Relaxed structures: InSbGeTe4

Biaxial strain was applied to InSbGeTe4 in the (0001) plane. Positive strain is tensile. Indices refer to the conventional cell of the ordered crystal (R3m). The atoms and the rest of the lattice relaxed, so that the only stress is the imposed one.

InSbGeTe4 (R3m), relaxed in rVV10 (our DFT code):
{"group": "R3m", "cell": {"a": 4.358, "c": 40.634}, "sites": [["Ge", "3a", 0, 0, 0.0003], ["In", "3a", 0, 0, 0.4256], ["Sb", "3a", 0, 0, 0.5744], ["Te", "3a", 0, 0, 0.1304], ["Te", "3a", 0, 0, 0.293], ["Te", "3a", 0, 0, 0.7106], ["Te", "3a", 0, 0, 0.8657]]}

InSbGeTe4 (R3m), relaxed in LDA (VASP):
{"group": "R3m", "cell": {"a": 4.209, "c": 39.01}, "sites": [["Ge", "3a", 0, 0, 0.9993], ["In", "3a", 0, 0, 0.5743], ["Sb", "3a", 0, 0, 0.4257], ["Te", "3a", 0, 0, 0.1364], ["Te", "3a", 0, 0, 0.2893], ["Te", "3a", 0, 0, 0.7071], ["Te", "3a", 0, 0, 0.8679]]}

InSbGeTe4 (R3m), -2% biaxial strain in the (0001) plane, relaxed in r2SCAN+rVV10 (our DFT code):
{"group": "R3m", "cell": {"a": 4.168, "c": 41.499}, "sites": [["Ge", "3a", 0, 0, 0.0005], ["In", "3a", 0, 0, 0.4232], ["Sb", "3a", 0, 0, 0.577], ["Te", "3a", 0, 0, 0.1272], ["Te", "3a", 0, 0, 0.294], ["Te", "3a", 0, 0, 0.7095], ["Te", "3a", 0, 0, 0.8687]]}

InSbGeTe4 (R3m), -2% biaxial strain in the (0001) plane, relaxed in rVV10 (our DFT code):
{"group": "R3m", "cell": {"a": 4.271, "c": 41.522}, "sites": [["Ge", "3a", 0, 0, 0.0004], ["In", "3a", 0, 0, 0.4251], ["Sb", "3a", 0, 0, 0.5748], ["Te", "3a", 0, 0, 0.1301], ["Te", "3a", 0, 0, 0.293], ["Te", "3a", 0, 0, 0.7106], ["Te", "3a", 0, 0, 0.866]]}

InSbGeTe4 (R3m), -1% biaxial strain in the (0001) plane, relaxed in r2SCAN+rVV10 (our DFT code):
{"group": "R3m", "cell": {"a": 4.21, "c": 41.097}, "sites": [["Ge", "3a", 0, 0, 0.9996], ["In", "3a", 0, 0, 0.5767], ["Sb", "3a", 0, 0, 0.4231], ["Te", "3a", 0, 0, 0.1314], ["Te", "3a", 0, 0, 0.2906], ["Te", "3a", 0, 0, 0.7061], ["Te", "3a", 0, 0, 0.8727]]}

InSbGeTe4 (R3m), -1% biaxial strain in the (0001) plane, relaxed in rVV10 (our DFT code):
{"group": "R3m", "cell": {"a": 4.315, "c": 41.087}, "sites": [["Ge", "3a", 0, 0, 0.0004], ["In", "3a", 0, 0, 0.4253], ["Sb", "3a", 0, 0, 0.5746], ["Te", "3a", 0, 0, 0.1302], ["Te", "3a", 0, 0, 0.293], ["Te", "3a", 0, 0, 0.7106], ["Te", "3a", 0, 0, 0.8659]]}

InSbGeTe4 (R3m), +1% biaxial strain in the (0001) plane, relaxed in r2SCAN+rVV10 (our DFT code):
{"group": "R3m", "cell": {"a": 4.296, "c": 40.216}, "sites": [["Ge", "3a", 0, 0, 0.9997], ["In", "3a", 0, 0, 0.5762], ["Sb", "3a", 0, 0, 0.4234], ["Te", "3a", 0, 0, 0.1316], ["Te", "3a", 0, 0, 0.2906], ["Te", "3a", 0, 0, 0.7061], ["Te", "3a", 0, 0, 0.8724]]}

InSbGeTe4 (R3m), +1% biaxial strain in the (0001) plane, relaxed in rVV10 (our DFT code):
{"group": "R3m", "cell": {"a": 4.402, "c": 40.168}, "sites": [["Ge", "3a", 0, 0, 0.9998], ["In", "3a", 0, 0, 0.5742], ["Sb", "3a", 0, 0, 0.4258], ["Te", "3a", 0, 0, 0.1345], ["Te", "3a", 0, 0, 0.2893], ["Te", "3a", 0, 0, 0.7071], ["Te", "3a", 0, 0, 0.8693]]}

InSbGeTe4 (R3m), +2% biaxial strain in the (0001) plane, relaxed in r2SCAN+rVV10 (our DFT code):
{"group": "R3m", "cell": {"a": 4.338, "c": 39.756}, "sites": [["Ge", "3a", 0, 0, 0.0003], ["In", "3a", 0, 0, 0.4241], ["Sb", "3a", 0, 0, 0.5764], ["Te", "3a", 0, 0, 0.1278], ["Te", "3a", 0, 0, 0.2938], ["Te", "3a", 0, 0, 0.7094], ["Te", "3a", 0, 0, 0.8682]]}

InSbGeTe4 (R3m), +2% biaxial strain in the (0001) plane, relaxed in rVV10 (our DFT code):
{"group": "R3m", "cell": {"a": 4.445, "c": 39.7}, "sites": [["Ge", "3a", 0, 0, 0.0001], ["In", "3a", 0, 0, 0.4261], ["Sb", "3a", 0, 0, 0.574], ["Te", "3a", 0, 0, 0.1309], ["Te", "3a", 0, 0, 0.2929], ["Te", "3a", 0, 0, 0.7107], ["Te", "3a", 0, 0, 0.8652]]}

InSbGeTe4 (R3m), +2% biaxial strain in the (0001) plane, relaxed in LDA (VASP):
{"group": "R3m", "cell": {"a": 4.294, "c": 38.129}, "sites": [["Ge", "3a", 0, 0, 0.9996], ["In", "3a", 0, 0, 0.5741], ["Sb", "3a", 0, 0, 0.4259], ["Te", "3a", 0, 0, 0.1363], ["Te", "3a", 0, 0, 0.2892], ["Te", "3a", 0, 0, 0.7069], ["Te", "3a", 0, 0, 0.8679]]}

InSbGeTe4 (R3m), +2% biaxial strain in the (0001) plane, other dimensions held, relaxed in r2SCAN+rVV10 (our DFT code):
{"group": "R3m", "cell": {"a": 4.338, "c": 40.64}, "sites": [["Ge", "3a", 0, 0, 0.0003], ["In", "3a", 0, 0, 0.4231], ["Sb", "3a", 0, 0, 0.5776], ["Te", "3a", 0, 0, 0.126], ["Te", "3a", 0, 0, 0.2941], ["Te", "3a", 0, 0, 0.7087], ["Te", "3a", 0, 0, 0.8701]]}

InSbGeTe4 (R3m), +2% biaxial strain in the (0001) plane, other dimensions held, relaxed in rVV10 (our DFT code):
{"group": "R3m", "cell": {"a": 4.445, "c": 40.635}, "sites": [["Ge", "3a", 0, 0, 0.0003], ["In", "3a", 0, 0, 0.4255], ["Sb", "3a", 0, 0, 0.5749], ["Te", "3a", 0, 0, 0.1294], ["Te", "3a", 0, 0, 0.293], ["Te", "3a", 0, 0, 0.7101], ["Te", "3a", 0, 0, 0.8668]]}
